Relaxed structures: Ru5Pt2Si2Ge2

Hydrostatic pressure was applied to Ru5Pt2Si2Ge2. The atoms and the lattice relaxed at each pressure.

Ru5Pt2Si2Ge2 (P3m1), relaxed in r2SCAN (VASP):
{"group": "P3m1", "cell": {"a": 4.071, "c": 11.382}, "sites": [["Ge", "1c", "2/3", "1/3", 0.0009], ["Ge", "1c", "2/3", "1/3", 0.4601], ["Pt", "1b", "1/3", "2/3", 0.115], ["Pt", "1b", "1/3", "2/3", 0.6461], ["Ru", "1a", 0, 0, 0.5089], ["Ru", "1b", "1/3", "2/3", 0.3611], ["Ru", "1b", "1/3", "2/3", 0.8863], ["Ru", "1c", "2/3", "1/3", 0.226], ["Ru", "1c", "2/3", "1/3", 0.7848], ["Si", "1a", 0, 0, 0.2825], ["Si", "1a", 0, 0, 0.7284]]}

Ru5Pt2Si2Ge2 (P3m1), relaxed in MS0 (VASP):
{"group": "P3m1", "cell": {"a": 4.064, "c": 11.188}, "sites": [["Ge", "1c", "2/3", "1/3", 0.0023], ["Ge", "1c", "2/3", "1/3", 0.4599], ["Pt", "1b", "1/3", "2/3", 0.1164], ["Pt", "1b", "1/3", "2/3", 0.6433], ["Ru", "1a", 0, 0, 0.5094], ["Ru", "1b", "1/3", "2/3", 0.3641], ["Ru", "1b", "1/3", "2/3", 0.8848], ["Ru", "1c", "2/3", "1/3", 0.227], ["Ru", "1c", "2/3", "1/3", 0.7823], ["Si", "1a", 0, 0, 0.2803], ["Si", "1a", 0, 0, 0.7303]]}

Ru5Pt2Si2Ge2 (P3m1), at 5 GPa, relaxed in r2SCAN (VASP):
{"group": "P3m1", "cell": {"a": 4.051, "c": 11.243}, "sites": [["Ge", "1c", "2/3", "1/3", 0.0002], ["Ge", "1c", "2/3", "1/3", 0.4609], ["Pt", "1b", "1/3", "2/3", 0.1152], ["Pt", "1b", "1/3", "2/3", 0.6443], ["Ru", "1a", 0, 0, 0.5097], ["Ru", "1b", "1/3", "2/3", 0.3629], ["Ru", "1b", "1/3", "2/3", 0.8856], ["Ru", "1c", "2/3", "1/3", 0.2265], ["Ru", "1c", "2/3", "1/3", 0.7825], ["Si", "1a", 0, 0, 0.2818], ["Si", "1a", 0, 0, 0.7305]]}

Ru5Pt2Si2Ge2 (P3m1), at 5 GPa, relaxed in PBEsol (VASP):
{"group": "P3m1", "cell": {"a": 4.065, "c": 10.96}, "sites": [["Ge", "1c", "2/3", "1/3", 0.4658], ["Ge", "1c", "2/3", "1/3", 0.9966], ["Pt", "1b", "1/3", "2/3", 0.1162], ["Pt", "1b", "1/3", "2/3", 0.6388], ["Ru", "1a", 0, 0, 0.5121], ["Ru", "1b", "1/3", "2/3", 0.3676], ["Ru", "1b", "1/3", "2/3", 0.8828], ["Ru", "1c", "2/3", "1/3", 0.2278], ["Ru", "1c", "2/3", "1/3", 0.7726], ["Si", "1a", 0, 0, 0.28], ["Si", "1a", 0, 0, 0.7397]]}

Ru5Pt2Si2Ge2 (P3m1), at 5 GPa, relaxed in MS0 (VASP):
{"group": "P3m1", "cell": {"a": 4.047, "c": 11.035}, "sites": [["Ge", "1c", "2/3", "1/3", 0.4615], ["Ge", "1c", "2/3", "1/3", 0.9991], ["Pt", "1b", "1/3", "2/3", 0.1167], ["Pt", "1b", "1/3", "2/3", 0.6415], ["Ru", "1a", 0, 0, 0.511], ["Ru", "1b", "1/3", "2/3", 0.3664], ["Ru", "1b", "1/3", "2/3", 0.8845], ["Ru", "1c", "2/3", "1/3", 0.227], ["Ru", "1c", "2/3", "1/3", 0.7783], ["Si", "1a", 0, 0, 0.2802], ["Si", "1a", 0, 0, 0.7339]]}

Ru5Pt2Si2Ge2 (P3m1), at 10 GPa, relaxed in r2SCAN (VASP):
{"group": "P3m1", "cell": {"a": 4.034, "c": 11.103}, "sites": [["Ge", "1c", "2/3", "1/3", 0.4621], ["Ge", "1c", "2/3", "1/3", 0.9994], ["Pt", "1b", "1/3", "2/3", 0.1154], ["Pt", "1b", "1/3", "2/3", 0.6423], ["Ru", "1a", 0, 0, 0.5104], ["Ru", "1b", "1/3", "2/3", 0.3647], ["Ru", "1b", "1/3", "2/3", 0.8849], ["Ru", "1c", "2/3", "1/3", 0.2269], ["Ru", "1c", "2/3", "1/3", 0.7799], ["Si", "1a", 0, 0, 0.2812], ["Si", "1a", 0, 0, 0.7329]]}

Ru5Pt2Si2Ge2 (P3m1), at 10 GPa, relaxed in PBEsol (VASP):
{"group": "P3m1", "cell": {"a": 4.067, "c": 10.64}, "sites": [["Ge", "1c", "2/3", "1/3", 0.4694], ["Ge", "1c", "2/3", "1/3", 0.988], ["Pt", "1b", "1/3", "2/3", 0.1151], ["Pt", "1b", "1/3", "2/3", 0.6319], ["Ru", "1a", 0, 0, 0.5201], ["Ru", "1b", "1/3", "2/3", 0.3701], ["Ru", "1b", "1/3", "2/3", 0.8771], ["Ru", "1c", "2/3", "1/3", 0.2259], ["Ru", "1c", "2/3", "1/3", 0.7514], ["Si", "1a", 0, 0, 0.2822], ["Si", "1a", 0, 0, 0.7688]]}

Ru5Pt2Si2Ge2 (P3m1), at 10 GPa, relaxed in MS0 (VASP):
{"group": "P3m1", "cell": {"a": 4.037, "c": 10.858}, "sites": [["Ge", "1c", "2/3", "1/3", 0.4626], ["Ge", "1c", "2/3", "1/3", 0.9961], ["Pt", "1b", "1/3", "2/3", 0.1168], ["Pt", "1b", "1/3", "2/3", 0.6389], ["Ru", "1a", 0, 0, 0.5133], ["Ru", "1b", "1/3", "2/3", 0.369], ["Ru", "1b", "1/3", "2/3", 0.8835], ["Ru", "1c", "2/3", "1/3", 0.2271], ["Ru", "1c", "2/3", "1/3", 0.7725], ["Si", "1a", 0, 0, 0.2801], ["Si", "1a", 0, 0, 0.7401]]}

Ru5Pt2Si2Ge2 (P3m1), at 15 GPa, relaxed in r2SCAN (VASP):
{"group": "P3m1", "cell": {"a": 4.021, "c": 10.969}, "sites": [["Ge", "1c", "2/3", "1/3", 0.4633], ["Ge", "1c", "2/3", "1/3", 0.9983], ["Pt", "1b", "1/3", "2/3", 0.1155], ["Pt", "1b", "1/3", "2/3", 0.6403], ["Ru", "1a", 0, 0, 0.5114], ["Ru", "1b", "1/3", "2/3", 0.3664], ["Ru", "1b", "1/3", "2/3", 0.8841], ["Ru", "1c", "2/3", "1/3", 0.2272], ["Ru", "1c", "2/3", "1/3", 0.7766], ["Si", "1a", 0, 0, 0.2807], ["Si", "1a", 0, 0, 0.7362]]}

Ru5Pt2Si2Ge2 (P3m1), at 15 GPa, relaxed in PBEsol (VASP):
{"group": "P3m1", "cell": {"a": 4.047, "c": 10.559}, "sites": [["Ge", "1c", "2/3", "1/3", 0.4698], ["Ge", "1c", "2/3", "1/3", 0.9873], ["Pt", "1b", "1/3", "2/3", 0.1149], ["Pt", "1b", "1/3", "2/3", 0.6312], ["Ru", "1a", 0, 0, 0.5206], ["Ru", "1b", "1/3", "2/3", 0.3702], ["Ru", "1b", "1/3", "2/3", 0.8767], ["Ru", "1c", "2/3", "1/3", 0.2255], ["Ru", "1c", "2/3", "1/3", 0.7492], ["Si", "1a", 0, 0, 0.282], ["Si", "1a", 0, 0, 0.7726]]}

Ru5Pt2Si2Ge2 (P3m1), at 15 GPa, relaxed in MS0 (VASP):
{"group": "P3m1", "cell": {"a": 4.042, "c": 10.55}, "sites": [["Ge", "1c", "2/3", "1/3", 0.47], ["Ge", "1c", "2/3", "1/3", 0.9874], ["Pt", "1b", "1/3", "2/3", 0.1153], ["Pt", "1b", "1/3", "2/3", 0.6318], ["Ru", "1a", 0, 0, 0.5212], ["Ru", "1b", "1/3", "2/3", 0.3709], ["Ru", "1b", "1/3", "2/3", 0.8776], ["Ru", "1c", "2/3", "1/3", 0.2249], ["Ru", "1c", "2/3", "1/3", 0.7498], ["Si", "1a", 0, 0, 0.2819], ["Si", "1a", 0, 0, 0.7693]]}

Ru5Pt2Si2Ge2 (P3m1), at 20 GPa, relaxed in r2SCAN (VASP):
{"group": "P3m1", "cell": {"a": 4.036, "c": 10.585}, "sites": [["Ge", "1c", "2/3", "1/3", 0.4684], ["Ge", "1c", "2/3", "1/3", 0.9876], ["Pt", "1b", "1/3", "2/3", 0.1142], ["Pt", "1b", "1/3", "2/3", 0.632], ["Ru", "1a", 0, 0, 0.5207], ["Ru", "1b", "1/3", "2/3", 0.37], ["Ru", "1b", "1/3", "2/3", 0.8773], ["Ru", "1c", "2/3", "1/3", 0.2251], ["Ru", "1c", "2/3", "1/3", 0.7511], ["Si", "1a", 0, 0, 0.2833], ["Si", "1a", 0, 0, 0.7702]]}

Ru5Pt2Si2Ge2 (P3m1), at 20 GPa, relaxed in PBEsol (VASP):
{"group": "P3m1", "cell": {"a": 4.028, "c": 10.488}, "sites": [["Ge", "1c", "2/3", "1/3", 0.4699], ["Ge", "1c", "2/3", "1/3", 0.9868], ["Pt", "1b", "1/3", "2/3", 0.1148], ["Pt", "1b", "1/3", "2/3", 0.6307], ["Ru", "1a", 0, 0, 0.5211], ["Ru", "1b", "1/3", "2/3", 0.3702], ["Ru", "1b", "1/3", "2/3", 0.8764], ["Ru", "1c", "2/3", "1/3", 0.2253], ["Ru", "1c", "2/3", "1/3", 0.7475], ["Si", "1a", 0, 0, 0.2817], ["Si", "1a", 0, 0, 0.7755]]}

Ru5Pt2Si2Ge2 (P3m1), at 20 GPa, relaxed in MS0 (VASP):
{"group": "P3m1", "cell": {"a": 4.024, "c": 10.477}, "sites": [["Ge", "1c", "2/3", "1/3", 0.4702], ["Ge", "1c", "2/3", "1/3", 0.9871], ["Pt", "1b", "1/3", "2/3", 0.1152], ["Pt", "1b", "1/3", "2/3", 0.6311], ["Ru", "1a", 0, 0, 0.5217], ["Ru", "1b", "1/3", "2/3", 0.3709], ["Ru", "1b", "1/3", "2/3", 0.8773], ["Ru", "1c", "2/3", "1/3", 0.2247], ["Ru", "1c", "2/3", "1/3", 0.7477], ["Si", "1a", 0, 0, 0.2815], ["Si", "1a", 0, 0, 0.7728]]}
